Cubic Ti6Fe7Cd16 from first principles

The starting structure is that of Zr6Ir7Al16 (Fm-3m), with Ir replaced by Fe, Al replaced by Cd, and Zr replaced by Ti.

VASP relaxed the atoms and the lattice in PBE, with PBE PAW potentials (Ti_pv, Fe_pv, Cd), a 520 eV cutoff, Gaussian smearing of 0.1 eV and 4×4×4 k-points along the computed cell's own vectors. The spins are collinear and spin–orbit coupling is left out, so no moment has an orbital part. An atom's moment is the part within a sphere round it, so the atoms' moments needn't add up to the cell's. In a test, such moments on V to Ni lay typically 0.2 to 0.4 μB from measured ordered moments. In a test, a search of spin orders like the one below ended with antiparallel spins for three in four known antiferromagnets, and with parallel ones for seven in eight ferromagnets.

Computing times, on virtual CPUs of a shared Intel Xeon server
Method | k-points | Work | Runs | Total CPU time
PBE (VASP) | 4×4×4 | 1 cell of 29 atoms, relaxed | 26 | 42 h
A total includes any relaxation, mostly from another method's geometry, and further runs for band edges, spin states, other properties or references, whose cells and meshes can differ.

A machine-learned potential finds that the relaxed structure, once disturbed, distorts and gains about 54 meV per atom or more. The atoms moved far, or the cell changed much in shape, as it relaxed. So its bonds may not be those of the starting structure. The PBE formation energy is against the pure elements, each relaxed by the same method, and has no fitted corrections. In a test on known compounds, such values lay typically 0.05 eV per atom from measured enthalpies, and over 0.18 in one case of ten.

The crystal is cubic, Fm-3m (No. 225), with a = 12.889 Å. These and the sites are of the conventional cell, and the computed one has 29 atoms.

Element | Site | Position | Spin moment in PBE (μB)
Ti | 24e | 0, 0, 0.3126 | −0.49
Fe | 4b | 0, 0, 1/2 | 0.19
Fe | 24d | 0, 1/4, 1/4 | 2.65
Cd | 32f | 0.1579, 0.1579, 0.3421 | −0.02
Cd | 32f | 0.1142, 0.1142, 0.1142 | −0.01

Property | Method and value
Net spin moment of the 29-atom cell | PBE gives 12.33 μB
Formation energy | PBE gives 0.213 eV/atom
Volume | PBE gives 18.46 Å³ per atom

In PBE the state given has antiparallel spins that don't cancel, and no gap or one of under 0.1 eV. Its spins started with sizes of 3 μB on Fe. The crystal was first relaxed from a start with parallel spins, and two other patterns of signs were then tried at that geometry. The first state is the one given. The nearest other had antiparallel spins that don't cancel, with a net moment of 7.35 μB for this cell, and lay 15 meV per atom of Fe above it. An order that wasn't tried may lie lower. The relaxation kept the symmetry of the atoms and their starting spins. Any distortions of under 0.02 Å were then averaged out.

As the formation energy is positive, the crystal is unstable against its elements in this method.